Relaxed structures: B2PAs

Biaxial strain was applied to B2PAs in the (10-10) plane. Positive strain is tensile. Indices refer to the conventional cell of the ordered crystal (R3m). On the cubic axes of the simpler crystal in which P and As aren't told apart, (10-10) is of the type {211}. The atoms and the rest of the lattice relaxed, so that the only stress is the imposed one.

B2PAs (R3m), relaxed in PBEsol (VASP):
{"group": "R3m", "cell": {"a": 3.288, "c": 16.115}, "sites": [["As", "3a", 0, 0, 0.1254], ["B", "3a", 0, 0, 0.5037], ["B", "3a", 0, 0, 0.9965], ["P", "3a", 0, 0, 0.6244]]}

B2PAs (R3m), relaxed in r2SCAN-L (VASP):
{"group": "R3m", "cell": {"a": 3.3, "c": 16.174}, "sites": [["As", "3a", 0, 0, 0.1255], ["B", "3a", 0, 0, 0.5036], ["B", "3a", 0, 0, 0.9965], ["P", "3a", 0, 0, 0.6243]]}

B2PAs (R3m), -2.4% biaxial strain in the (10-10) plane, relaxed in PBEsol (VASP):
{"group": "Cm", "cell": {"a": 5.74, "b": 3.209, "c": 5.592, "beta": 110.35}, "sites": [["As", "2a", 0.3731, 0.5, 0.6231], ["B", "2a", 0.0046, 0, 0.0113], ["B", "2a", 0.4977, 0, 0.49], ["P", "2a", 0.3746, 0, 0.1255]]}

B2PAs (R3m), -2.4% biaxial strain in the (10-10) plane, relaxed in r2SCAN-L (VASP):
{"group": "Cm", "cell": {"a": 5.758, "b": 3.221, "c": 5.611, "beta": 110.32}, "sites": [["As", "2a", 0.3732, 0.5, 0.623], ["B", "2a", 0.0043, 0, 0.0111], ["B", "2a", 0.4976, 0, 0.49], ["P", "2a", 0.3749, 0, 0.126]]}

B2PAs (R3m), -1.2% biaxial strain in the (10-10) plane, relaxed in PBEsol (VASP):
{"group": "Cm", "cell": {"a": 5.717, "b": 3.249, "c": 5.644, "beta": 109.9}, "sites": [["As", "2a", 0.3739, 0.5, 0.6234], ["B", "2a", 0.004, 0, 0.0109], ["B", "2a", 0.497, 0, 0.4895], ["P", "2a", 0.3751, 0, 0.1262]]}

B2PAs (R3m), -1.2% biaxial strain in the (10-10) plane, relaxed in r2SCAN-L (VASP):
{"group": "Cm", "cell": {"a": 5.736, "b": 3.26, "c": 5.664, "beta": 109.88}, "sites": [["As", "2a", 0.3739, 0.5, 0.6233], ["B", "2a", 0.0038, 0, 0.0107], ["B", "2a", 0.497, 0, 0.4895], ["P", "2a", 0.3753, 0, 0.1265]]}

B2PAs (R3m), +1.2% biaxial strain in the (10-10) plane, relaxed in PBEsol (VASP):
{"group": "Cm", "cell": {"a": 5.675, "b": 3.327, "c": 5.751, "beta": 109.05}, "sites": [["As", "2a", 0.3752, 0.5, 0.6238], ["B", "2a", 0.0031, 0, 0.0103], ["B", "2a", 0.4957, 0, 0.4886], ["P", "2a", 0.376, 0, 0.1272]]}

B2PAs (R3m), +1.2% biaxial strain in the (10-10) plane, relaxed in r2SCAN-L (VASP):
{"group": "Cm", "cell": {"a": 5.697, "b": 3.34, "c": 5.773, "beta": 109.07}, "sites": [["As", "2a", 0.375, 0.5, 0.6235], ["B", "2a", 0.0032, 0, 0.0103], ["B", "2a", 0.4958, 0, 0.4887], ["P", "2a", 0.376, 0, 0.1275]]}

B2PAs (R3m), +2.4% biaxial strain in the (10-10) plane, relaxed in PBEsol (VASP):
{"group": "Cm", "cell": {"a": 5.657, "b": 3.367, "c": 5.806, "beta": 108.66}, "sites": [["As", "2a", 0.3757, 0.5, 0.6238], ["B", "2a", 0.0028, 0, 0.0102], ["B", "2a", 0.4952, 0, 0.4883], ["P", "2a", 0.3763, 0, 0.1277]]}

B2PAs (R3m), +2.4% biaxial strain in the (10-10) plane, relaxed in r2SCAN-L (VASP):
{"group": "Cm", "cell": {"a": 5.68, "b": 3.379, "c": 5.829, "beta": 108.71}, "sites": [["As", "2a", 0.3754, 0.5, 0.6235], ["B", "2a", 0.003, 0, 0.0102], ["B", "2a", 0.4953, 0, 0.4884], ["P", "2a", 0.3763, 0, 0.1279]]}

B2PAs (R3m), +2.4% biaxial strain in the (10-10) plane, other dimensions held, relaxed in PBEsol (VASP):
{"group": "Cm", "cell": {"a": 5.695, "b": 3.367, "c": 5.819, "beta": 109.04}, "sites": [["As", "2a", 0.3755, 0.5, 0.6237], ["B", "2a", 0.0029, 0, 0.0102], ["B", "2a", 0.4954, 0, 0.4885], ["P", "2a", 0.3762, 0, 0.1276]]}

B2PAs (R3m), +2.4% biaxial strain in the (10-10) plane, other dimensions held, relaxed in r2SCAN-L (VASP):
{"group": "Cm", "cell": {"a": 5.716, "b": 3.379, "c": 5.84, "beta": 109.04}, "sites": [["As", "2a", 0.3753, 0.5, 0.6233], ["B", "2a", 0.003, 0, 0.0103], ["B", "2a", 0.4955, 0, 0.4886], ["P", "2a", 0.3761, 0, 0.1278]]}
